Crystal record: Ti5Nb2NiSi8 (Pm)

The starting structure is that of TiSi (Pmm2), with 1/8 of the Ti replaced by Ni and 1/4 of the Ti replaced by Nb in one ordered arrangement.

How was it computed?
PBEsol: plane-wave DFT (Quantum ESPRESSO), gave the structure
PET-OMat-S: machine-learned potential, relaxed for itself

Computing times, on virtual CPUs of a shared server
Method | k-points | One run
PBEsol (Quantum ESPRESSO) | 7×9×2 | 7.6 min on 8 CPUs
r2SCAN (VASP) | 7×9×2 | not given
PET-OMat-S | n/a | under 1 s on 1 CPU
One run is the wall time to compute the 16-atom cell from scratch, at fixed geometry with those k-points, plus any analysis of its bands, orbitals and charges, which differs between methods.

The density of states is a broadened average over interpolated bands, and can be 20% or more from the value at the Fermi level itself. The properties listed below are for a state with no moment on Ni.

Where are the atoms?
The crystal is monoclinic (Pm). Its primitive cell in POSCAR format:
Ti5Nb2NiSi8
1.0
0 4.9132 -0.0019
3.6041 0 0
0 -3.5822 -13.1128
Si Ti Ni Nb
8 5 1 2
Direct
0.3719 0 0.6423
0.3158 0 0.8869
0.9856 0.5 0.8525
0.0467 0.5 0.6041
0.3248 0 0.1441
0.4314 0 0.391
0.1016 0.5 0.3501
0.9341 0.5 0.1271
0.8988 0 0.7121
0.4593 0.5 0.7804
0.8555 0 0.9695
0.5607 0.5 0.2748
0.514 0.5 0.5304
0.0294 0 0.2481
0.4014 0.5 0.0243
0.9571 0 0.4622

What is known of its stability?
At 0 K, PET-OMat-S finds no imaginary vibration in a supercell of 64 atoms.

What does the calculation predict?
Property | PBEsol | PET-OMat-S
Formation energy (eV/atom) | −0.687 | −0.606
Volume per atom (Å³) | 14.51 | 14.93
Bulk modulus (GPa) | n/a | 135
Density of states within 0.4 eV of E_F (states/eV per atom) | 0.48 | n/a

It has no band gap in PBEsol.